Relaxed structures: In5AlAs6

One point defect at a time was put into In5AlAs6: Al-on-As antisite (site 4 of 6); In vacancy (site 4 of 5); As-on-In antisite (site 5 of 5). The perfect cell has 36 atoms. Its lattice was held, and the atoms relaxed.

A neutral Al-on-As antisite (site 4 of 6) in In5AlAs6 (P3m1), 36-atom cell, spin-polarized, relaxed in r2SCAN (VASP):
{"group": "P31m", "cell": {"a": 7.392, "c": 20.921}, "sites": [["Al", "1a", 0, 0, 0.4955], ["Al", "1a", 0, 0, 0.876], ["Al", "2b", "1/3", "2/3", 0.8759], ["As", "1a", 0, 0, 0.9924], ["As", "2b", "1/3", "2/3", 0.5013], ["As", "2b", "1/3", "2/3", 0.9925], ["As", "3c", 0, 0.3311, 0.1606], ["As", "3c", 0, 0.3363, 0.6732], ["As", "3c", 0, 0.665, 0.3288], ["As", "3c", 0, 0.6671, 0.8431], ["In", "1a", 0, 0, 0.3716], ["In", "2b", "1/3", "2/3", 0.3737], ["In", "3c", 0, 0.3298, 0.5477], ["In", "3c", 0, 0.3331, 0.0354], ["In", "3c", 0, 0.6638, 0.2035], ["In", "3c", 0, 0.6696, 0.7167]]}

A neutral Al-on-As antisite (site 4 of 6) in In5AlAs6 (P3m1), 36-atom cell, spin-polarized, relaxed in PBEsol (GPAW):
{"group": "P31m", "cell": {"a": 7.365, "c": 20.84}, "sites": [["Al", "1a", 0, 0, 0.4952], ["Al", "1a", 0, 0, 0.8757], ["Al", "2b", "1/3", "2/3", 0.8755], ["As", "1a", 0, 0, 0.9928], ["As", "2b", "1/3", "2/3", 0.5014], ["As", "2b", "1/3", "2/3", 0.9929], ["As", "3c", 0, 0.3309, 0.1609], ["As", "3c", 0, 0.3364, 0.6729], ["As", "3c", 0, 0.6649, 0.3291], ["As", "3c", 0, 0.6671, 0.8429], ["In", "1a", 0, 0, 0.3711], ["In", "2b", "1/3", "2/3", 0.3741], ["In", "3c", 0, 0.3297, 0.5474], ["In", "3c", 0, 0.333, 0.0357], ["In", "3c", 0, 0.6635, 0.2037], ["In", "3c", 0, 0.6699, 0.7165]]}

A neutral In vacancy (site 4 of 5) in In5AlAs6 (P3m1), 36-atom cell, relaxed in r2SCAN (VASP):
{"group": "P31m", "cell": {"a": 7.392, "c": 20.921}, "sites": [["Al", "3c", 0, 0.667, 0.8724], ["As", "1a", 0, 0, 0.1634], ["As", "1a", 0, 0, 0.6537], ["As", "2b", "1/3", "2/3", 0.1628], ["As", "2b", "1/3", "2/3", 0.6693], ["As", "3c", 0, 0.3319, 0.8383], ["As", "3c", 0, 0.3339, 0.3351], ["As", "3c", 0, 0.6665, 0.991], ["As", "3c", 0, 0.7033, 0.5081], ["In", "1a", 0, 0, 0.0361], ["In", "2b", "1/3", "2/3", 0.0358], ["In", "2b", "1/3", "2/3", 0.542], ["In", "3c", 0, 0.3208, 0.7089], ["In", "3c", 0, 0.3344, 0.2083], ["In", "3c", 0, 0.6686, 0.3821]]}

A neutral In vacancy (site 4 of 5) in In5AlAs6 (P3m1), 36-atom cell, relaxed in PBEsol (GPAW):
{"group": "P31m", "cell": {"a": 7.365, "c": 20.84}, "sites": [["Al", "3c", 0, 0.6668, 0.8713], ["As", "1a", 0, 0, 0.1641], ["As", "1a", 0, 0, 0.6453], ["As", "2b", "1/3", "2/3", 0.1635], ["As", "2b", "1/3", "2/3", 0.6686], ["As", "3c", 0, 0.3314, 0.8365], ["As", "3c", 0, 0.3345, 0.3366], ["As", "3c", 0, 0.6663, 0.991], ["As", "3c", 0, 0.7118, 0.5105], ["In", "1a", 0, 0, 0.0364], ["In", "2b", "1/3", "2/3", 0.0363], ["In", "2b", "1/3", "2/3", 0.5412], ["In", "3c", 0, 0.3156, 0.707], ["In", "3c", 0, 0.3344, 0.2095], ["In", "3c", 0, 0.6693, 0.3842]]}

A neutral As-on-In antisite (site 5 of 5) in In5AlAs6 (P3m1), 36-atom cell, relaxed in r2SCAN (VASP):
{"group": "P31m", "cell": {"a": 7.392, "c": 20.921}, "sites": [["Al", "3c", 0, 0.3328, 0.8757], ["As", "1a", 0, 0, 0.3313], ["As", "1a", 0, 0, 0.7146], ["As", "1a", 0, 0, 0.8443], ["As", "2b", "1/3", "2/3", 0.3313], ["As", "2b", "1/3", "2/3", 0.8421], ["As", "3c", 0, 0.3337, 0.9925], ["As", "3c", 0, 0.3344, 0.5008], ["As", "3c", 0, 0.6667, 0.1619], ["As", "3c", 0, 0.6709, 0.6703], ["In", "1a", 0, 0, 0.2052], ["In", "2b", "1/3", "2/3", 0.2052], ["In", "2b", "1/3", "2/3", 0.7153], ["In", "3c", 0, 0.3333, 0.3745], ["In", "3c", 0, 0.6667, 0.036], ["In", "3c", 0, 0.6682, 0.5439]]}

A neutral As-on-In antisite (site 5 of 5) in In5AlAs6 (P3m1), 36-atom cell, relaxed in PBEsol (GPAW):
{"group": "P31m", "cell": {"a": 7.365, "c": 20.84}, "sites": [["Al", "3c", 0, 0.3335, 0.8749], ["As", "1a", 0, 0, 0.3314], ["As", "1a", 0, 0, 0.7145], ["As", "1a", 0, 0, 0.8422], ["As", "2b", "1/3", "2/3", 0.3314], ["As", "2b", "1/3", "2/3", 0.8419], ["As", "3c", 0, 0.3329, 0.9925], ["As", "3c", 0, 0.335, 0.5011], ["As", "3c", 0, 0.6665, 0.162], ["As", "3c", 0, 0.6707, 0.6708], ["In", "1a", 0, 0, 0.2052], ["In", "2b", "1/3", "2/3", 0.2053], ["In", "2b", "1/3", "2/3", 0.7156], ["In", "3c", 0, 0.3333, 0.3747], ["In", "3c", 0, 0.6663, 0.036], ["In", "3c", 0, 0.6689, 0.5441]]}
